Relaxed structures: GeSiO4

Films of GeSiO4 with (110) faces were cut to different thicknesses. Each has the bulk's composition, and bare surfaces. Indices refer to the conventional cell of the ordered crystal (C2221). On the tetragonal axes of the simpler crystal in which Si and Ge aren't told apart, (110) is of the type {100}. The in-plane lattice was held at the bulk's, and all atoms relaxed.

The (110) surface of GeSiO4 (C2221), 5.1 Å film, relaxed in PBE (GPAW):
12
Lattice="7.1109 0 0 0 5.0682 0 0 0 16.6481" pbc="T T F"
O 0.422 0.773 7.118
O 3.234 1.11 7.191
O 1.453 3.203 7.156
O 5.525 3.633 7.343
Si 1.717 1.655 7.643
Ge 0.094 4.205 7.693
Ge 3.65 0.87 8.955
Si 5.272 3.42 9.005
O 1.969 1.441 9.305
O 5.008 1.872 9.493
O 6.789 3.964 9.457
O 3.978 4.301 9.53

The (110) surface of GeSiO4 (C2221), 15.2 Å film, relaxed in PBE (GPAW):
36
Lattice="7.1109 0 0 0 5.0682 0 0 0 26.8094" pbc="T T F"
O 0.884 0.577 6.364
O 1.429 3.093 7.457
Si 1.582 1.487 7.604
Ge 0.313 4.452 7.619
O 3.182 1.227 7.923
O 5.793 3.819 7.865
O 0.808 0.644 8.838
Si 5.396 3.387 9.437
Ge 3.712 0.857 9.587
O 5.223 1.773 9.623
O 4.008 4.19 9.821
O 6.693 3.789 10.342
O 2.864 1.392 11.03
O 0.371 0.899 11.99
Ge 0.075 4.227 11.979
Si 1.802 1.675 12.234
O 1.538 3.3 12.33
O 5.881 3.914 13.107
O 2.325 1.173 13.702
O 5.093 1.787 14.48
Si 5.358 3.413 14.575
Ge 3.63 0.86 14.831
O 3.927 4.188 14.819
O 6.419 3.695 15.779
O 3.137 1.298 16.467
O 0.453 0.897 16.988
O 1.668 3.314 17.187
Ge 0.156 4.23 17.223
Si 1.84 1.7 17.373
O 4.363 4.443 17.971
O 2.238 1.268 18.944
O 6.738 3.861 18.886
Ge 3.868 0.635 19.19
Si 5.138 3.6 19.205
O 4.984 1.994 19.352
O 4.44 4.51 20.445
